Cubic TaAlCo4 from first principles

This crystal was modelled from TaNbCo4 (F-43m; itself made from TaCo2 by substitution) by replacing Nb by Al.

VASP relaxed the cell in PBEsol, with PBE PAW potentials (Al, Co, Ta_pv), a 500 eV cutoff, Gaussian smearing of 0.1 eV. A copy was also relaxed with the machine-learned potential MACE-MPA-0.

Computing times, on virtual CPUs of a shared server
Method | k-points | One run
PBEsol (VASP) | 10×10×10 | 2.2 min on 1 CPU
MACE-MPA-0 | n/a | under 1 s on 1 CPU
One run is the wall time to compute the 6-atom cell from scratch, at fixed geometry with those k-points, plus any analysis of its bands, orbitals and charges, which differs between methods.

The density of states is a broadened average over interpolated bands, and can be 20% or more from the value at the Fermi level itself. The properties listed below are for a state with no moment on Co.

The crystal is cubic (F-43m). Its primitive cell in POSCAR format:
TaAlCo4
1.0
-3.2762 -3.2762 0
-3.2762 0 -3.2762
0 -3.2762 -3.2762
Co Al Ta
4 1 1
Direct
0.6239 0.6239 0.1283
0.6239 0.6239 0.6239
0.1283 0.6239 0.6239
0.6239 0.1283 0.6239
0.25 0.25 0.25
0 0 0

Property | Method and value
Formation energy (eV/atom) | PBEsol gives −0.288, MACE-MPA-0 gives −0.254
Volume per atom (Å³) | PBEsol gives 11.72, MACE-MPA-0 gives 12.14
Bulk modulus (GPa) | MACE-MPA-0 gives 218
Density of states at E_F (states/eV per atom) | PBEsol gives 1.22

It has no band gap in PBEsol, and the states at the Fermi level are mainly Co d.

At 0 K, MACE-MPA-0 finds it unstable, with imaginary vibration in a supercell of 48 atoms (down to 42i cm⁻¹).